Relaxed structures: WAl

Films of WAl were cut with (001), (110) or (111) faces. Each has the bulk's composition, and bare surfaces. The in-plane lattice was held at the bulk's, and all atoms relaxed.

WAl (Fd-3m), relaxed in r2SCAN (VASP):
{"group": "Fd-3m", "origin": 2, "cell": {"a": 6.222}, "sites": [["Al", "8b", 0.125, 0.125, 0.625], ["W", "8a", 0.125, 0.125, 0.125]]}

WAl (Fd-3m), relaxed in mBEEF (VASP):
{"group": "Fd-3m", "origin": 2, "cell": {"a": 6.174}, "sites": [["Al", "8b", 0.125, 0.125, 0.625], ["W", "8a", 0.125, 0.125, 0.125]]}

The (001) surface of WAl (Fd-3m), 10.9 Å film, relaxed in r2SCAN (VASP):
14
Lattice="4.3994 0 0 0 4.3994 0 0 0 22.3106" pbc="T T F"
Al 2.2 0 6.447
W 0 2.2 6.587
W 0 0 8.009
Al 2.2 2.2 8.037
W 2.2 0 9.625
Al 0 2.2 9.575
Al 0 0 11.155
W 2.2 2.2 11.155
Al 2.2 0 12.736
W 0 2.2 12.685
W 0 0 14.302
Al 2.2 2.2 14.273
W 2.2 0 15.724
Al 0 2.2 15.863

The (001) surface of WAl (Fd-3m), 10.9 Å film, relaxed in PBEsol (GPAW):
14
Lattice="4.3901 0 0 0 4.3901 0 0 0 22.3106" pbc="T T F"
Al 2.195 0 6.432
W 0 2.195 6.597
W 0 0 8.019
Al 2.195 2.195 8.048
W 2.195 0 9.629
Al 0 2.195 9.581
Al 0 0 11.155
W 2.195 2.195 11.155
Al 2.195 0 12.729
W 0 2.195 12.682
W 0 0 14.292
Al 2.195 2.195 14.262
W 2.195 0 15.714
Al 0 2.195 15.879

The (001) surface of WAl (Fd-3m), 10.9 Å film, relaxed in mBEEF (VASP):
14
Lattice="4.3658 0 0 0 4.3658 0 0 0 22.3106" pbc="T T F"
Al 2.183 0 6.454
W 0 2.183 6.631
W 0 0 8.038
Al 2.183 2.183 8.064
W 2.183 0 9.639
Al 0 2.183 9.584
Al 0 0 11.155
W 2.183 2.183 11.155
Al 2.183 0 12.727
W 0 2.183 12.672
Al 2.183 2.183 14.247
W 0 0 14.273
W 2.183 0 15.68
Al 0 2.183 15.857

The (110) surface of WAl (Fd-3m), 8.8 Å film, relaxed in r2SCAN (VASP):
16
Lattice="4.3994 0 0 0 6.2217 0 0 0 19.5836" pbc="T T F"
Al 2.2 3.116 6.384
Al 0 4.661 6.384
W 2.2 0.026 6.593
W 0 1.529 6.593
Al 2.2 1.566 8.689
W 0 3.111 8.68
W 2.2 4.666 8.68
Al 0 6.211 8.689
W 2.2 0 10.904
W 0 1.555 10.904
Al 2.2 3.1 10.894
Al 0 4.677 10.894
W 0 3.137 12.99
W 2.2 4.64 12.99
Al 0 0.005 13.2
Al 2.2 1.55 13.2

The (110) surface of WAl (Fd-3m), 8.8 Å film, relaxed in PBEsol (GPAW):
16
Lattice="4.3901 0 0 0 6.2085 0 0 0 19.5836" pbc="T T F"
Al 2.195 3.1 6.371
Al 0 4.661 6.371
W 2.195 0.028 6.616
W 0 1.525 6.616
Al 2.195 1.573 8.693
W 0 3.111 8.681
W 2.195 4.649 8.681
Al 0 6.188 8.693
W 2.195 0.007 10.903
W 0 1.545 10.903
Al 2.195 3.083 10.89
Al 0 4.677 10.89
W 0 3.132 12.968
W 2.195 4.629 12.968
Al 2.195 1.557 13.213
Al 0 6.204 13.213

The (110) surface of WAl (Fd-3m), 8.8 Å film, relaxed in mBEEF (VASP):
16
Lattice="4.3658 0 0 0 6.1742 0 0 0 19.5836" pbc="T T F"
Al 2.183 3.096 6.373
Al 0 4.622 6.373
W 2.183 0.023 6.637
W 0 1.521 6.637
Al 2.183 1.565 8.691
W 0 3.091 8.691
W 2.183 4.626 8.691
Al 0 6.152 8.691
W 2.183 0.004 10.893
W 0 1.539 10.893
Al 2.183 3.065 10.892
Al 0 4.652 10.892
W 0 3.11 12.946
W 2.183 4.608 12.946
Al 0 0.009 13.211
Al 2.183 1.534 13.211

The (111) surface of WAl (Fd-3m), 10.8 Å film, relaxed in r2SCAN (VASP):
12
Lattice="4.3994 0 0 -2.1997 3.81 0 0 0 22.8551" pbc="T T F"
Al 2.2 1.27 6.605
W 0 2.54 7.473
W 0 0 8.196
Al 2.2 1.27 9.186
Al 0 2.54 10.076
W 0 0 11.007
W 2.2 1.27 11.848
Al 0 2.54 12.779
Al 0 0 13.669
W 2.2 1.27 14.659
W 0 2.54 15.382
Al 0 0 16.25

The (111) surface of WAl (Fd-3m), 10.8 Å film, relaxed in PBEsol (GPAW):
12
Lattice="4.3901 0 0 -2.195 3.8019 0 0 0 22.8551" pbc="T T F"
Al 2.195 1.267 6.583
W 0 2.535 7.499
W 0 0 8.169
Al 2.195 1.267 9.182
Al 0 2.535 10.093
W 0 0 11.017
W 2.195 1.267 11.838
Al 0 2.535 12.762
Al 0 0 13.673
W 2.195 1.267 14.686
W 0 2.535 15.356
Al 0 0 16.272

The (111) surface of WAl (Fd-3m), 10.8 Å film, relaxed in mBEEF (VASP):
12
Lattice="4.3658 0 0 -2.1829 3.7809 0 0 0 22.8551" pbc="T T F"
Al 2.183 1.26 6.598
W 0 2.521 7.522
W 0 0 8.183
Al 2.183 1.26 9.19
Al 0 2.521 10.1
W 0 0 11.022
W 2.183 1.26 11.833
Al 0 2.521 12.755
Al 0 0 13.665
W 2.183 1.26 14.672
W 0 2.521 15.333
Al 0 0 16.257
